CaV2F8 (I4/mmm)

The starting structure is that of CaCu2F8 (I422), with Cu replaced by V.

VASP relaxed the atoms and the lattice in PBE+U, with PBE PAW potentials (F, Ca_pv, V_pv), a 520 eV cutoff, Gaussian smearing of 0.05 eV, U = 3.25 eV on V d and 6×6×6 k-points along the computed cell's own vectors. r2SCAN was run once at that geometry, with no U, from the same starting spins. The spins are collinear and spin–orbit coupling is left out, so no moment has an orbital part. An atom's moment is the part within a sphere round it, so the atoms' moments needn't add up to the cell's. In a test, such moments on V to Ni lay typically 0.2 to 0.4 μB from measured ordered moments. In a test, a search of spin orders like the one below ended with antiparallel spins for three in four known antiferromagnets, and with parallel ones for seven in eight ferromagnets.

Computing times, on virtual CPUs of a shared server
Method | k-points | Work | Runs | Total CPU time
PBE+U (VASP) | 6×6×6 | 1 cell of 11 atoms, relaxed | 5 | 90 min
r2SCAN (VASP) | 6×6×6 | 1 cell of 11 atoms, fixed geometry | 1 | 53 min
A total includes any relaxation, mostly from another method's geometry, and further runs for band edges, spin states, other properties or references, whose cells and meshes can differ.

The PBE+U formation energy is against the pure elements, each relaxed by the same method but with no U on V. It includes the fitted corrections of Wang et al. (2021) that the Materials Project uses: −0.462 eV for each F and −1.700 eV for each V. In a test on known compounds, such values lay typically 0.05 eV per atom from measured enthalpies, and over 0.18 in one case of ten. It doesn't show whether the crystal is stable against other compounds.

Net spin moment of the 11-atom cell: PBE+U gives 4.00 μB, r2SCAN gives 4.00 μB
Formation energy: PBE+U gives −3.394 eV/atom
Volume: PBE+U gives 12.37 Å³ per atom

In PBE+U the state given has parallel spins, and a gap at the computed k-points. Its spins started with sizes of 3 μB on V. The crystal was first relaxed from a start with parallel spins, and two other patterns of signs were then tried at that geometry. The first state is the one given. The nearest other had antiparallel spins that cancel, and lay within 1 meV per atom of V of it, above or below. So small a difference leaves the true order open. The relaxation kept the symmetry of the atoms and their starting spins. Any distortions of under 0.02 Å were then averaged out. The crystal started in the space group I422 and ended in I4/mmm.

The crystal is tetragonal, I4/mmm (No. 139), with a = 4.975 Å, c = 10.998 Å. These and the sites are of the conventional cell, and the computed one has 11 atoms.

Element | Site | Position | Spin moment in PBE+U (μB) | Spin moment in r2SCAN (μB)
F | 16m | 0.2479, 0.2479, 0.1429 | −0.01 | −0.01
Ca | 2a | 0, 0, 0 | 0.00 | 0.00
V | 4d | 0, 1/2, 1/4 | 1.93 | 1.90